Relaxed structures: Cu2FeGeS4

In Cu2FeGeS4, one Ge atom in 4 was replaced by Ga or Pb. All runs used one cell of 32 atoms, in which the atoms and the lattice relaxed.

Cu2FeGeS4 (I-42m), spin-polarized, relaxed in PBEsol (GPAW):
{"group": "I-42m", "cell": {"a": 5.257, "c": 10.41}, "sites": [["Cu", "4d", 0, 0.5, 0.25], ["Fe", "2a", 0, 0, 0], ["Ge", "2b", 0, 0, 0.5], ["S", "8i", 0.2473, 0.2473, 0.1264]]}

Ga substituting for Ge in Cu2FeGeS4 (I-42m), 1 in 4, spin-polarized, relaxed in PBEsol (GPAW) (doubtful):
{"group": "I-4m2", "cell": {"a": 7.437, "c": 20.835}, "sites": [["Cu", "16j", 0.2487, 0.2497, 0.8749], ["Fe", "4e", 0, 0, 0.2512], ["Fe", "4f", 0, 0.5, 0.5012], ["Ga", "2b", 0, 0, 0.5], ["Ge", "2a", 0, 0, 0], ["Ge", "2c", 0, 0.5, 0.25], ["Ge", "2d", 0, 0.5, 0.75], ["S", "8i", 0, 0.2449, 0.8124], ["S", "8i", 0, 0.2479, 0.3138], ["S", "8i", 0, 0.2536, 0.564], ["S", "8i", 0, 0.2546, 0.0631]]}
